Computed properties of Sn2Zn5S7 (R3m)

Sn2Zn5S7 was modelled from Mg2Zn5S7 (R3m; itself made from ZnS by substitution) by replacing Mg by Sn.

We optimised the atoms and lattice with plane-wave r2SCAN in our DFT code, keeping the symmetry. For comparison we relaxed it with the hybrid HSE06 (our DFT code), PBEsol (our DFT code) and the machine-learned potential PET-OMAD-S.

Computing times, on virtual CPUs of a shared AMD EPYC server
Method | k-points | One run
r2SCAN (our DFT code) | 7×7×7 | 2.8 min on 1 CPU
PBEsol (our DFT code) | 7×7×7 | 1.9 min on 1 CPU
MS1 (VASP) | 7×7×7 | not given
r2SCAN+rVV10 (our DFT code) | 7×7×7 | 1.7 min on 1 CPU
HSE06 (our DFT code) | 4×4×4 | 79 s on 4 CPUs
HISS (our DFT code) | 4×4×4 | 85 s on 4 CPUs
PET-OMAD-S | n/a | under 1 s on 1 CPU
One run is the wall time to compute the 14-atom cell from scratch, at fixed geometry with those k-points, plus any analysis of its bands, orbitals and charges, which differs between methods. Semilocal runs correct the energies, forces and stresses of HSE06 (our DFT code) and HISS (our DFT code) for a coarse k-mesh, and a single run's time leaves them out.

An atom moved by 0.8 Å as the cell relaxed, so its bonds may not be those that it was built with. A machine-learned potential finds that this structure, once disturbed, distorts and gains at least 44 meV per atom. The formation energy's elemental references include the S8 molecule. The HSE06 k-mesh is coarse, which can put its gap about 0.1 eV off.

Method | Band gap (eV) | Formation energy (eV/atom) | Volume per atom (Å³) | Highest TO phonon at Γ (cm⁻¹)
r2SCAN | 0.03 | −0.751 | 22.46 | n/a
HSE06 | 0.27 | −0.716 | 22.82 | n/a
PBEsol | 0.06 | −0.635 | 21.80 | 345
PET-OMAD-S | n/a | −0.632 | 21.99 | 348

At 0 K, r2SCAN finds a vibration that is very soft or unstable.

Trigonal, R3m (No. 160, hexagonal axes), with a = 3.824 Å, c = 74.472 Å
Sn 3a (0, 0, 0.7077), 3a (0, 0, 0.4364)
S 3a (0, 0, 0.0205), 3a (0, 0, 0.7498), 3a (0, 0, 0.4785), 3a (0, 0, 0.8538), 3a (0, 0, 0.5622), 3a (0, 0, 0.9372), 3a (0, 0, 0.3123)
Zn 3a (0, 0, 0.9884), 3a (0, 0, 0.8216), 3a (0, 0, 0.5300), 3a (0, 0, 0.9050), 3a (0, 0, 0.2801)

Zn has 4 S at 2.32 to 2.40 Å; Sn has 4 S at 2.66 to 3.14 Å.